Relaxed structures: GaAl5P3As3

One point defect at a time was put into GaAl5P3As3: P-on-As antisite (site 2 of 3); H interstitial. The perfect cell has 24 atoms. Its lattice was held, and the atoms relaxed.

GaAl5P3As3 (Pm), relaxed in r2SCAN (VASP):
{"group": "Pm", "cell": {"a": 6.82, "b": 3.941, "c": 9.65, "beta": 90.02}, "sites": [["Al", "1a", 0.3347, 0, 0.6623], ["Al", "1a", 0.9935, 0, 0.0019], ["Al", "1b", 0.1668, 0.5, 0.3394], ["Al", "1b", 0.5065, 0.5, 0.0048], ["Al", "1b", 0.8321, 0.5, 0.6585], ["As", "1a", 0.9987, 0, 0.7472], ["As", "1b", 0.1669, 0.5, 0.0863], ["As", "1b", 0.5014, 0.5, 0.7508], ["Ga", "1a", 0.6665, 0, 0.3329], ["P", "1a", 0.3343, 0, 0.4166], ["P", "1a", 0.6664, 0, 0.0859], ["P", "1b", 0.8321, 0.5, 0.4134]]}

GaAl5P3As3 (Pm), relaxed in PBEsol (VASP):
{"group": "Pm", "cell": {"a": 6.819, "b": 3.941, "c": 9.649, "beta": 90.03}, "sites": [["Al", "1a", 0.3349, 0, 0.6619], ["Al", "1a", 0.993, 0, 0.0019], ["Al", "1b", 0.1669, 0.5, 0.34], ["Al", "1b", 0.5068, 0.5, 0.0053], ["Al", "1b", 0.8318, 0.5, 0.6578], ["As", "1a", 0.9985, 0, 0.7469], ["As", "1b", 0.1668, 0.5, 0.0866], ["As", "1b", 0.5014, 0.5, 0.7512], ["Ga", "1a", 0.6669, 0, 0.3329], ["P", "1a", 0.3354, 0, 0.4162], ["P", "1a", 0.6662, 0, 0.0866], ["P", "1b", 0.8314, 0.5, 0.4127]]}

A neutral P-on-As antisite (site 2 of 3) in GaAl5P3As3 (Pm), 24-atom cell, relaxed in r2SCAN (VASP):
24
Lattice="-6.8198 3.9407 -0.0014 6.8198 3.9407 0.0014 -0.0019 -3.9407 -9.6495" pbc="T T T"
Al 3.361 -1.97 -9.605
Al -6.778 0.004 -9.631
Al 0.042 -0.004 -9.63
As -1.151 -1.97 -8.812
P -4.542 -0.008 -8.837
P 2.278 0.008 -8.835
As -1.141 1.97 -8.817
Ga -4.544 -0.004 -6.447
Ga 2.276 0.004 -6.446
Al -1.14 1.97 -6.374
Al 5.676 1.97 -6.354
P -5.667 1.97 -5.658
P 1.144 1.97 -5.66
P -2.286 0.007 -5.615
P -2.286 3.934 -5.615
Al -5.632 1.97 -3.281
Al 1.145 1.97 -3.291
Al -2.305 0.038 -3.239
Al -2.305 3.902 -3.239
As 0.007 -0.002 -2.44
P -3.42 1.97 -2.412
As 3.404 1.97 -2.405
As 0.007 3.943 -2.44
Al 3.368 5.911 -0.015

A neutral P-on-As antisite (site 2 of 3) in GaAl5P3As3 (Pm), 24-atom cell, relaxed in PBEsol (VASP):
24
Lattice="-6.8186 3.941 -0.002 6.8186 3.941 0.002 -0.0028 -3.941 -9.6494" pbc="T T T"
Al 3.357 -1.971 -9.601
Al -6.774 0.005 -9.631
Al 0.044 -0.005 -9.629
As -1.153 -1.971 -8.809
P -4.54 -0.009 -8.83
P 2.279 0.009 -8.828
As -1.141 1.971 -8.816
Ga -4.545 -0.004 -6.448
Ga 2.274 0.004 -6.446
Al -1.14 1.971 -6.37
Al 5.674 1.971 -6.346
P -5.661 1.971 -5.665
P 1.149 1.971 -5.667
P -2.293 0.008 -5.618
P -2.293 3.933 -5.618
Al -5.628 1.971 -3.287
Al 1.146 1.971 -3.298
Al -2.307 0.041 -3.24
Al -2.308 3.9 -3.24
As 0.007 -0.003 -2.443
P -3.421 1.971 -2.409
As 3.403 1.971 -2.402
As 0.007 3.944 -2.443
Al 3.365 5.912 -0.013

A neutral H interstitial in GaAl5P3As3 (Pm), 24-atom cell, relaxed in r2SCAN (VASP):
25
Lattice="-6.8198 3.9407 -0.0014 6.8198 3.9407 0.0014 -0.0019 -3.9407 -9.6495" pbc="T T T"
Al 3.305 -1.978 -9.622
Al 6.801 0 -9.645
Al 3.306 1.977 -9.621
P 2.199 -0.001 -8.907
As -1.203 -1.974 -8.833
P -4.607 -0.001 -8.843
As -1.204 1.973 -8.834
Ga 1.741 0.002 -6.629
Ga 2.245 3.939 -6.466
Al -1.134 -1.921 -6.401
Al -1.14 1.918 -6.402
H 3.43 0.012 -6.009
P -5.728 1.925 -5.669
P 1.085 2.017 -5.667
P -2.323 -0.003 -5.647
P -1.987 3.938 -5.517
Al -5.711 1.982 -3.307
Al 1.106 1.959 -3.306
Al 4.494 3.94 -3.277
Al -2.277 3.941 -3.19
As -0.039 0 -2.453
As -3.456 1.971 -2.422
As 3.362 1.969 -2.422
As 0.008 3.942 -2.437
Al -0.029 3.94 -0.003

A neutral H interstitial in GaAl5P3As3 (Pm), 24-atom cell, relaxed in PBEsol (VASP):
25
Lattice="-6.8186 3.941 -0.002 6.8186 3.941 0.002 -0.0028 -3.941 -9.6494" pbc="T T T"
Al 3.306 -1.981 -9.617
Al 6.806 0 -9.645
Al 3.306 1.981 -9.617
P 2.212 0 -8.901
As -1.198 -1.973 -8.833
P -4.604 0 -8.84
As -1.198 1.973 -8.833
Ga 1.69 0 -6.642
Ga -4.564 0 -6.476
Al -1.137 -1.916 -6.4
Al -1.137 1.916 -6.4
H 3.413 0 -6
P -5.724 1.913 -5.674
P 1.095 2.028 -5.672
P -2.326 0 -5.647
P -1.997 3.941 -5.518
Al -5.712 1.982 -3.312
Al 1.107 1.959 -3.31
Al 4.494 3.941 -3.277
Al -2.28 3.941 -3.186
As -0.038 0 -2.455
As -3.458 1.969 -2.418
As 3.361 1.972 -2.416
As 0.011 3.941 -2.439
Al -0.017 3.941 0
